Relaxed structures: CuInSSe

Films of CuInSSe with (11-20) faces were cut to different thicknesses. Each has the bulk's composition, and bare surfaces. Indices refer to the conventional cell of the ordered crystal (R3m). The in-plane lattice was held at the bulk's, and all atoms relaxed.

The (11-20) surface of CuInSSe (R3m), 4.0 Å film, relaxed in PBE (Quantum ESPRESSO):
8
Lattice="7.0856 0.0028 0 -2.2765 6.5692 0 0 0 15.0116" pbc="T T F"
S 3.634 2.073 6.271
Se -0.869 5.828 6.398
In 5.467 3.466 7.099
Cu 3.727 0.135 7.327
Cu 2.589 3.42 7.684
In 6.605 0.181 7.913
Se 0.269 2.543 8.614
S 2.495 5.357 8.74

The (11-20) surface of CuInSSe (R3m), 6.0 Å film, relaxed in PBE (Quantum ESPRESSO):
12
Lattice="7.0856 0.0028 0 -2.2765 6.5692 0 0 0 17.0233" pbc="T T F"
S 3.468 2.281 6.339
Se -0.949 5.929 6.309
In 5.523 3.475 6.754
Cu 3.495 0.21 7.161
Se 0.276 2.566 8.512
Cu 3.078 2.726 8.512
S 2.462 5.485 8.512
In 4.709 6.51 8.512
Cu 3.495 0.21 9.862
In 5.523 3.475 10.269
S 3.468 2.281 10.685
Se -0.949 5.929 10.714

The (11-20) surface of CuInSSe (R3m), 8.0 Å film, relaxed in PBE (Quantum ESPRESSO):
16
Lattice="7.0856 0.0028 0 -2.2765 6.5692 0 0 0 19.0349" pbc="T T F"
Se -0.922 5.841 6.281
S 3.398 2.205 6.386
In 5.412 3.424 6.854
Cu 3.473 0.149 7.202
Cu 2.85 3.277 8.353
In 4.713 6.532 8.353
Se 0.259 2.581 8.486
S 2.458 5.564 8.632
S 3.596 2.279 10.403
Se -0.879 5.866 10.549
In 5.851 3.248 10.682
Cu 1.712 6.561 10.682
Cu 2.335 3.434 11.833
In 6.55 0.14 12.181
S 2.26 5.49 12.649
Se 0.217 2.556 12.754
